Computed properties of Sn2La3BiPb2O12 (R3)

Sn2La3BiPb2O12 was built from FeBi2PbO6 (R3) by rearranging the Pb and Bi atoms into a pattern of space group R3, then replacing Fe by Sn, then replacing 75% of the Bi by La in an ordered pattern.

PBEsol: plane-wave DFT (VASP), gave the structure
HSE06: hybrid DFT (VASP), at the PBEsol geometry
MACE-MPA-0+D3(BJ): machine-learned potential, relaxed for itself

Computing times, on virtual CPUs of a shared AMD EPYC server
Method | k-points | One run
PBEsol (VASP) | 4×4×4 | 5.3 min on 4 CPUs
r2SCAN (VASP) | 4×4×4 | 6.3 min on 6 CPUs
HSE06 (VASP) | 2×2×2 | 5.4 min on 16 CPUs
MACE-MPA-0+D3(BJ) | n/a | 1 s on 1 CPU
One run is the wall time to compute the 20-atom cell from scratch, at fixed geometry with those k-points, plus any analysis of its bands, orbitals and charges, which differs between methods.

Spin-orbit coupling is left out of the properties listed below, though the crystal holds Bi and Pb.

data_Sn2La3BiPb2O12
_symmetry_space_group_name_H-M 'R3'
_symmetry_Int_Tables_number 146
_cell_length_a 5.914
_cell_length_b 5.914
_cell_length_c 31.277
_cell_angle_alpha 90
_cell_angle_beta 90
_cell_angle_gamma 120
loop_
_atom_site_label
_atom_site_fract_x
_atom_site_fract_y
_atom_site_fract_z
O1 0.354 0.0327 0.0675
O2 0.0796 0.3456 0.2184
O3 0.3949 0.324 0.1443
O4 0.3268 0.2662 0.2863
Sn1 0 0 0.7654
Sn2 0 0 0.2507
Pb1 0 0 0.9972
Bi1 0 0 0.4984
La1 0 0 0.6088
La2 0 0 0.1132
La3 0 0 0.8744
Pb2 0 0 0.3697

At 0 K, MACE-MPA-0+D3(BJ) finds no imaginary vibration in a supercell of 80 atoms.

Band gap (eV): PBEsol gives 2.09, HSE06 gives 3.23
Formation energy (eV/atom): PBEsol gives −2.194, MACE-MPA-0+D3(BJ) gives −2.345
Volume per atom (Å³): PBEsol gives 15.79, MACE-MPA-0+D3(BJ) gives 15.99
Bulk modulus (GPa): MACE-MPA-0+D3(BJ) gives 72
Harmonic-mean electron mass (m_e): PBEsol gives 0.970

In PBEsol the gap is direct in this ordered cell; the valence edge is mainly O p.